FeRu2Co3Ni6 (Cm)

This crystal was derived from FeCoNi2 (R3m; itself made from Ni by substitution) by replacing 66.7% of the Fe by Ru in an ordered pattern.

How was it computed?
VASP relaxed the cell in PBEsol, with PBE PAW potentials (Fe, Co, Ni, Ru_pv), a 450 eV cutoff, Gaussian smearing of 0.1 eV. A copy was also relaxed with the machine-learned potential MACE-MPA-0.

Computing times, on virtual CPUs of a shared server
Method | k-points | One run
PBEsol (VASP) | 9×9×4 | 5.4 min on 16 CPUs
MACE-MPA-0 | n/a | under 1 s on 1 CPU
One run is the wall time to compute the 12-atom cell from scratch, at fixed geometry with those k-points, plus any analysis of its bands, orbitals and charges, which differs between methods.

The density of states is a broadened average over interpolated bands, and can be 20% or more from the value at the Fermi level itself. The spins were started parallel, and another order may lie lower.

Where are the atoms?
The crystal is monoclinic (Cm). Its primitive cell in POSCAR format:
FeRu2Co3Ni6
1.0
-3.756 -2.1685 -0.0008
3.757 -2.1703 0.0004
1.2533 0.7236 8.1096
Ru Fe Co Ni
2 1 3 6
Direct
0.2492 0.0001 0.7473
0.5824 0.6666 0.7473
0.9167 0.3333 0.7497
0.8315 0.6624 0.4952
0.161 0.3333 0.4944
0.5024 0.0042 0.4952
0.0017 0.003 0.0049
0.332 0.6636 0.0049
0.6715 0.3333 0.0056
0.4169 0.3333 0.2517
0.7503 0.9992 0.2518
0.0844 0.6674 0.2518

What does the calculation predict?
Formation energy (eV/atom): PBEsol gives 0.081, MACE-MPA-0 gives 0.079
Spin moment per atom (μB): PBEsol gives 0.82
Volume per atom (Å³): PBEsol gives 11.01, MACE-MPA-0 gives 11.62
Bulk modulus (GPa): MACE-MPA-0 gives 202
Density of states within 0.4 eV of E_F (states/eV per atom): PBEsol gives 1.39

It has no band gap in PBEsol, and the states at the Fermi level are mainly Ni d and Co d.

What is known of its stability?
At 0 K, MACE-MPA-0 finds no imaginary vibration in a supercell of 48 atoms. In PBEsol it is unstable against its elements.